Relaxed structures: BaAg2O2

In BaAg2O2, every O atom was replaced by S or Se. Each began in the structure of BaAg2O2, and the atoms and the lattice relaxed within its symmetry.

BaAg2O2 (I41/amd), relaxed in vdW-DF-cx (VASP):
{"group": "I4_1/amd", "origin": 2, "cell": {"a": 5.774, "c": 10.784}, "sites": [["Ag", "8c", 0, 0, 0], ["Ba", "4b", 0, 0.25, 0.375], ["O", "8e", 0, 0.25, 0.1378]]}

BaAg2Se2 (I41/amd), relaxed in HSE06 (our DFT code):
{"group": "I4_1/amd", "origin": 2, "cell": {"a": 6.647, "c": 13.663}, "sites": [["Ag", "8c", 0, 0, 0], ["Ba", "4b", 0, 0.25, 0.375], ["Se", "8e", 0, 0.25, 0.1362]]}

BaAg2Se2 (I41/amd), relaxed in PBEsol (our DFT code):
{"group": "I4_1/amd", "origin": 2, "cell": {"a": 6.472, "c": 13.488}, "sites": [["Ag", "8d", 0, 0, 0.5], ["Ba", "4a", 0, 0.25, 0.875], ["Se", "8e", 0, 0.25, 0.1121]]}

BaAg2Se2 (I41/amd), relaxed in r2SCAN (our DFT code):
{"group": "I4_1/amd", "origin": 2, "cell": {"a": 6.591, "c": 13.666}, "sites": [["Ag", "8d", 0, 0, 0.5], ["Ba", "4a", 0, 0.25, 0.875], ["Se", "8e", 0, 0.25, 0.1131]]}

BaAg2Se2 (I41/amd), relaxed in vdW-DF-cx (VASP):
{"group": "I4_1/amd", "origin": 2, "cell": {"a": 6.453, "c": 13.582}, "sites": [["Ag", "8c", 0, 0, 0], ["Ba", "4b", 0, 0.25, 0.375], ["Se", "8e", 0, 0.25, 0.1396]]}
